Relaxed structures: La2AsSe

In La2AsSe, a fraction x of the As atoms was replaced by P. Every composition used one cell of 16 atoms with 4 of these sites, and the atoms and the lattice relaxed.

La8As3PSe4 (C2), relaxed in PBEsol:
{"group": "C2", "cell": {"a": 8.553, "b": 17.114, "c": 7.412, "beta": 125.23}, "sites": [["As", "2a", 0, 0.1894, 0], ["As", "2a", 0, 0.938, 0], ["As", "2b", 0, 0.5654, 0.5], ["La", "4c", 0.2437, 0.3137, 0.9873], ["La", "4c", 0.2439, 0.4369, 0.5052], ["La", "4c", 0.244, 0.1904, 0.4947], ["La", "4c", 0.2475, 0.0637, 0.0056], ["P", "2b", 0, 0.313, 0.5], ["Se", "2a", 0, 0.4392, 0], ["Se", "2a", 0, 0.6882, 0], ["Se", "2b", 0, 0.0621, 0.5], ["Se", "2b", 0, 0.8142, 0.5]]}

La4AsPSe2 (C2), relaxed in PBEsol:
{"group": "C2", "cell": {"a": 8.534, "b": 17.053, "c": 7.385, "beta": 125.16}, "sites": [["As", "2b", 0, 0.4356, 0.5], ["As", "2b", 0, 0.687, 0.5], ["La", "4c", 0.2358, 0.4363, 0.9949], ["La", "4c", 0.2387, 0.5614, 0.4875], ["La", "4c", 0.2437, 0.3113, 0.4874], ["La", "4c", 0.2474, 0.6864, 0.9949], ["P", "2a", 0, 0.3099, 0], ["P", "2a", 0, 0.5628, 0], ["Se", "2a", 0, 0.0598, 0], ["Se", "2a", 0, 0.8129, 0], ["Se", "2b", 0, 0.1858, 0.5], ["Se", "2b", 0, 0.9368, 0.5]]}

La8AsP3Se4 (C2), relaxed in PBEsol:
{"group": "C2", "cell": {"a": 8.512, "b": 16.998, "c": 7.351, "beta": 125.01}, "sites": [["As", "2b", 0, 0.6881, 0.5], ["La", "4c", 0.233, 0.4363, 0.9885], ["La", "4c", 0.2356, 0.5597, 0.4879], ["La", "4c", 0.2406, 0.3129, 0.4878], ["La", "4c", 0.2474, 0.6864, 0.9949], ["P", "2a", 0, 0.3099, 0], ["P", "2a", 0, 0.5627, 0], ["P", "2b", 0, 0.4357, 0.5], ["Se", "2a", 0, 0.0598, 0], ["Se", "2a", 0, 0.8129, 0], ["Se", "2b", 0, 0.1847, 0.5], ["Se", "2b", 0, 0.9369, 0.5]]}

La2PSe (C2/c), relaxed in PBEsol:
{"group": "C2/c", "cell": {"a": 8.493, "b": 16.937, "c": 7.333, "beta": 125.05}, "sites": [["La", "8f", 0.233, 0.4375, 0.7385], ["La", "8f", 0.2442, 0.3124, 0.2384], ["P", "4e", 0, 0.311, 0.75], ["P", "4e", 0, 0.436, 0.25], ["Se", "4e", 0, 0.0609, 0.75], ["Se", "4e", 0, 0.1859, 0.25]]}
